Relaxed structures: Al2InGa3As6

Biaxial strain was applied to Al2InGa3As6 in the (0001) plane. Positive strain is tensile. The atoms and the rest of the lattice relaxed, so that the only stress is the imposed one.

Al2InGa3As6 (P31m), -0.8% biaxial strain in the (0001) plane, relaxed in PBEsol:
{"group": "P31m", "cell": {"a": 6.942, "c": 6.685}, "sites": [["Al", "2b", "1/3", "2/3", 0.9999], ["As", "1a", 0, 0, 0.6055], ["As", "2b", "1/3", "2/3", 0.6301], ["As", "3c", 0, 0.3512, 0.132], ["Ga", "3c", 0, 0.3382, 0.4989], ["In", "1a", 0, 0, 0.9979]]}

Al2InGa3As6 (P31m), +0.8% biaxial strain in the (0001) plane, relaxed in PBEsol:
{"group": "P31m", "cell": {"a": 7.054, "c": 6.637}, "sites": [["Al", "2b", "1/3", "2/3", 0.9983], ["As", "1a", 0, 0, 0.3956], ["As", "2b", "1/3", "2/3", 0.3713], ["As", "3c", 0, 0.3511, 0.8702], ["Ga", "3c", 0, 0.338, 0.4997], ["In", "1a", 0, 0, 0.9995]]}

Al2InGa3As6 (P31m), +1.6% biaxial strain in the (0001) plane, relaxed in PBEsol:
{"group": "P31m", "cell": {"a": 7.11, "c": 6.615}, "sites": [["Al", "2b", "1/3", "2/3", 0.0026], ["As", "1a", 0, 0, 0.6038], ["As", "2b", "1/3", "2/3", 0.628], ["As", "3c", 0, 0.351, 0.1288], ["Ga", "3c", 0, 0.3379, 0.5009], ["In", "1a", 0, 0, 0.0017]]}

Al2InGa3As6 (P31m), +1.6% biaxial strain in the (0001) plane, other dimensions held, relaxed in PBEsol:
{"group": "P31m", "cell": {"a": 7.11, "c": 6.661}, "sites": [["Al", "2b", "1/3", "2/3", 0.0022], ["As", "1a", 0, 0, 0.6044], ["As", "2b", "1/3", "2/3", 0.6285], ["As", "3c", 0, 0.3509, 0.1293], ["Ga", "3c", 0, 0.3379, 0.5004], ["In", "1a", 0, 0, 0.001]]}
